Relaxed structures: Pd2Ag7Cu3Sn4

A uniaxial stress strained Pd2Ag7Cu3Sn4 along [001]. Positive strain is tensile. Indices refer to the conventional cell of the ordered crystal (Pm). The atoms and the rest of the lattice relaxed, so that the only stress is the imposed one.

Pd2Ag7Cu3Sn4 (Pm), -1.2% uniaxial strain along [001], relaxed in PBEsol (VASP):
{"group": "Pm", "cell": {"a": 5.797, "b": 4.605, "c": 9.975, "beta": 90.27}, "sites": [["Ag", "1a", 0.2379, 0, 0.5813], ["Ag", "1a", 0.4995, 0, 0.8344], ["Ag", "1a", 0.5139, 0, 0.3413], ["Ag", "1a", 0.7405, 0, 0.0809], ["Ag", "1b", 0.2553, 0.5, 0.4201], ["Ag", "1b", 0.7615, 0.5, 0.9168], ["Ag", "1b", 0.7657, 0.5, 0.4324], ["Cu", "1a", 0.7612, 0, 0.5897], ["Cu", "1b", 0.0032, 0.5, 0.6696], ["Cu", "1b", 0.2346, 0.5, 0.9155], ["Pd", "1a", 0.2436, 0, 0.0741], ["Pd", "1b", 0.9857, 0.5, 0.172], ["Sn", "1a", 0.0091, 0, 0.3205], ["Sn", "1a", 0.0105, 0, 0.8322], ["Sn", "1b", 0.4691, 0.5, 0.1528], ["Sn", "1b", 0.5086, 0.5, 0.6664]]}

Pd2Ag7Cu3Sn4 (Pm), -2.4% uniaxial strain along [001], relaxed in PBEsol (VASP):
{"group": "Pm", "cell": {"a": 5.854, "b": 4.609, "c": 9.853, "beta": 90.23}, "sites": [["Ag", "1a", 0.2363, 0, 0.5827], ["Ag", "1a", 0.4995, 0, 0.8341], ["Ag", "1a", 0.5117, 0, 0.3422], ["Ag", "1a", 0.742, 0, 0.0819], ["Ag", "1b", 0.2526, 0.5, 0.4199], ["Ag", "1b", 0.7608, 0.5, 0.9159], ["Ag", "1b", 0.7638, 0.5, 0.4298], ["Cu", "1a", 0.7631, 0, 0.5892], ["Cu", "1b", 0.0014, 0.5, 0.6689], ["Cu", "1b", 0.233, 0.5, 0.9152], ["Pd", "1a", 0.247, 0, 0.0757], ["Pd", "1b", 0.9908, 0.5, 0.1699], ["Sn", "1a", 0.007, 0, 0.322], ["Sn", "1a", 0.0105, 0, 0.8344], ["Sn", "1b", 0.472, 0.5, 0.153], ["Sn", "1b", 0.5084, 0.5, 0.6653]]}

Pd2Ag7Cu3Sn4 (Pm), -3.6% uniaxial strain along [001], relaxed in PBEsol (VASP):
{"group": "Pm", "cell": {"a": 5.912, "b": 4.615, "c": 9.732, "beta": 90.19}, "sites": [["Ag", "1a", 0.2346, 0, 0.5837], ["Ag", "1a", 0.4995, 0, 0.834], ["Ag", "1a", 0.5106, 0, 0.3433], ["Ag", "1a", 0.7426, 0, 0.0829], ["Ag", "1b", 0.2512, 0.5, 0.4192], ["Ag", "1b", 0.7607, 0.5, 0.9147], ["Ag", "1b", 0.763, 0.5, 0.4281], ["Cu", "1a", 0.7647, 0, 0.5893], ["Cu", "1b", 0.0012, 0.5, 0.6684], ["Cu", "1b", 0.2317, 0.5, 0.9142], ["Pd", "1a", 0.249, 0, 0.0773], ["Pd", "1b", 0.9944, 0.5, 0.1682], ["Sn", "1a", 0.0052, 0, 0.3237], ["Sn", "1a", 0.0105, 0, 0.8364], ["Sn", "1b", 0.4735, 0.5, 0.1523], ["Sn", "1b", 0.5076, 0.5, 0.6642]]}

Pd2Ag7Cu3Sn4 (Pm), -3.6% uniaxial strain along [001], other dimensions held, relaxed in PBEsol (VASP):
{"group": "Pm", "cell": {"a": 5.756, "b": 4.595, "c": 9.732, "beta": 90.28}, "sites": [["Ag", "1a", 0.2385, 0, 0.5825], ["Ag", "1a", 0.5001, 0, 0.8337], ["Ag", "1a", 0.5105, 0, 0.3411], ["Ag", "1a", 0.7429, 0, 0.0815], ["Ag", "1b", 0.2523, 0.5, 0.4201], ["Ag", "1b", 0.761, 0.5, 0.9155], ["Ag", "1b", 0.7617, 0.5, 0.43], ["Cu", "1a", 0.7609, 0, 0.5881], ["Cu", "1b", 0.003, 0.5, 0.669], ["Cu", "1b", 0.2361, 0.5, 0.9143], ["Pd", "1a", 0.2469, 0, 0.0765], ["Pd", "1b", 0.9895, 0.5, 0.1701], ["Sn", "1a", 0.0056, 0, 0.3237], ["Sn", "1a", 0.0096, 0, 0.8336], ["Sn", "1b", 0.4744, 0.5, 0.1538], ["Sn", "1b", 0.5072, 0.5, 0.6665]]}
